Relaxed structures: Mn2CoPtNi8

The amount of Al in Mn2CoPtNi8 was varied, by putting it in place of one Ni atom (site 2 of 5) in cells of 24 and 12 atoms. In each cell the atoms and the lattice relaxed.

Mn2CoPtNi8 (P2/m), spin-polarized, relaxed in HSE06:
{"group": "P2/m", "cell": {"a": 5.067, "b": 3.766, "c": 8.102, "beta": 108.04}, "sites": [["Co", "1h", 0.5, 0.5, 0.5], ["Mn", "2m", 0.32, 0, 0.6599], ["Ni", "1d", 0.5, 0, 0], ["Ni", "1f", 0, 0.5, 0.5], ["Ni", "2m", 0.1717, 0, 0.3311], ["Ni", "2n", 0.1772, 0.5, 0.8338], ["Ni", "2n", 0.3373, 0.5, 0.1602], ["Pt", "1a", 0, 0, 0]]}

Mn2CoPtNi8 (P2/m), spin-polarized, relaxed in HISS (doubtful: it relaxed to a cell whose proportions differ from the given one's by over 8%):
{"group": "P2/m", "cell": {"a": 5.068, "b": 3.959, "c": 8.087, "beta": 106.19}, "sites": [["Co", "1f", 0, 0.5, 0.5], ["Mn", "2m", 0.353, 0, 0.6605], ["Ni", "1d", 0.5, 0, 0], ["Ni", "1h", 0.5, 0.5, 0.5], ["Ni", "2m", 0.1483, 0, 0.3335], ["Ni", "2n", 0.1918, 0.5, 0.8408], ["Ni", "2n", 0.3142, 0.5, 0.1675], ["Pt", "1a", 0, 0, 0]]}

Al substituting for Ni (site 2 of 5) in Mn2CoPtNi8 (P2/m), 6.25% Al, spin-polarized, relaxed in r2SCAN:
24
Lattice="-5.1035 -3.5614 0.0006 -5.1035 3.5614 0.0006 2.5526 0 -7.6676" pbc="T T T"
Ni -5.088 0.02 -7.66
Ni 0.016 -0.02 -7.661
Ni -3.859 -1.781 -6.356
Ni -1.25 -1.781 -6.357
Ni -3.824 1.781 -6.369
Ni -1.274 1.781 -6.291
Ni -7.664 0.001 -5.113
Mn -5.107 0.006 -5.093
Ni -2.56 -0.001 -5.114
Mn -0.003 -0.006 -5.093
Co -3.824 -1.781 -3.85
Ni -6.374 -1.781 -3.825
Ni -6.367 1.781 -3.845
Co -3.817 1.781 -3.829
Mn -7.625 0.032 -2.605
Ni -5.089 -0.016 -2.576
Mn -2.522 -0.032 -2.605
Ni 0.015 0.016 -2.576
Ni -6.416 -1.781 -1.325
Ni -3.826 -1.781 -1.314
Ni -6.446 1.781 -1.307
Al -3.84 1.781 -1.216
Pt -5.105 -3.553 -0.008
Pt -5.105 -0.008 -0.008

Al substituting for Ni (site 2 of 5) in Mn2CoPtNi8 (P2/m), 6.25% Al, spin-polarized, relaxed in PBEsol:
24
Lattice="-5.0262 -3.5321 0.052 -5.0262 3.5321 0.052 2.5911 0 -7.5794" pbc="T T T"
Ni -4.941 0.02 -7.496
Ni 0.086 -0.02 -7.548
Ni -3.729 -1.766 -6.196
Ni -1.133 -1.766 -6.235
Ni -3.689 1.766 -6.201
Ni -1.156 1.766 -6.2
Mn -4.951 -0.001 -4.954
Ni -2.452 -0.011 -4.983
Mn 0.075 0.001 -5.006
Ni -7.478 0.011 -4.931
Ni -1.229 1.766 -3.762
Co -3.73 -1.766 -3.745
Ni -6.215 1.766 -3.716
Co -3.713 1.766 -3.735
Mn -2.485 -0.037 -2.551
Ni 0.018 0.023 -2.562
Mn -7.511 0.037 -2.499
Ni -5.009 -0.023 -2.51
Ni -6.333 -1.766 -1.254
Ni -3.762 -1.766 -1.28
Ni -6.348 1.766 -1.235
Al -3.79 1.766 -1.207
Pt -5.03 -3.517 0.05
Pt -5.03 -0.015 0.05

Al substituting for Ni (site 2 of 5) in Mn2CoPtNi8 (P2/m), 6.25% Al, spin-polarized, relaxed in HSE06:
24
Lattice="-5.234 -3.623 -0.0025 -5.234 3.623 -0.0025 2.6131 0 -7.8031" pbc="T T T"
Pt -7.832 0.011 -7.807
Pt -2.598 -0.011 -7.804
Ni -4.021 1.811 -6.607
Ni -3.894 -1.811 -6.469
Ni -1.208 -1.811 -6.525
Ni -1.35 1.811 -6.383
Ni -7.896 0.031 -5.196
Mn -5.25 0.019 -5.19
Ni -2.662 -0.031 -5.193
Mn -0.016 -0.019 -5.187
Ni -6.473 -1.811 -3.935
Co -3.918 -1.811 -3.876
Ni -1.343 -1.811 -3.891
Co -3.888 1.811 -3.938
Mn -7.804 -0.034 -2.649
Ni -5.238 -0.019 -2.603
Mn -2.57 0.034 -2.646
Ni -0.004 0.019 -2.601
Ni -6.508 -1.811 -1.33
Ni -3.85 -1.811 -1.293
Ni -6.672 1.811 -1.285
Al -4.072 1.811 -1.27
Ni -7.83 -0.069 -0.012
Ni -2.596 0.069 -0.01

Al substituting for Ni (site 2 of 5) in Mn2CoPtNi8 (P2/m), 12.5% Al, spin-polarized, relaxed in r2SCAN:
12
Lattice="0 3.566 0 5.1246 0 0.0027 -2.5666 0 -7.7102" pbc="T T T"
Ni 0.017 0 -7.698
Ni 1.258 1.783 -6.384
Ni -1.287 1.783 -6.334
Mn -0.007 0 -5.132
Ni 2.548 0 -5.142
Ni -1.264 1.783 -3.862
Co 1.293 1.783 -3.861
Ni 0.026 0 -2.614
Mn 2.622 0 -2.64
Ni 3.769 1.783 -1.34
Al 1.259 1.783 -1.226
Pt 5.114 0 -0.013

Al substituting for Ni (site 2 of 5) in Mn2CoPtNi8 (P2/m), 12.5% Al, spin-polarized, relaxed in PBEsol:
12
Lattice="0 3.5567 0 5.0305 0 -0.0669 -2.4149 0 -7.5313" pbc="T T T"
Ni 0.113 0 -7.551
Ni 1.337 1.778 -6.256
Ni -1.124 1.778 -6.208
Ni 2.599 0 -5.055
Mn 0.099 0 -5.013
Ni -1.192 1.778 -3.767
Co 1.329 1.778 -3.802
Ni 0.027 0 -2.585
Mn 2.569 0 -2.644
Ni 3.69 1.778 -1.366
Al 1.227 1.778 -1.271
Pt 5.021 0 -0.069

Al substituting for Ni (site 2 of 5) in Mn2CoPtNi8 (P2/m), 12.5% Al, spin-polarized, relaxed in HSE06:
12
Lattice="0 3.6665 0 5.2096 0 -0.0061 -2.5959 0 -7.7743" pbc="T T T"
Ni 0.017 0 -7.772
Ni 1.326 1.833 -6.467
Ni -1.336 1.833 -6.365
Mn -0.003 0 -5.167
Ni 2.56 0 -5.201
Ni -1.252 1.833 -3.901
Co 1.353 1.833 -3.894
Mn 2.702 0 -2.659
Ni 0.063 0 -2.619
Ni 3.831 1.833 -1.379
Al 1.201 1.833 -1.235
Pt 0.012 0 -0.016
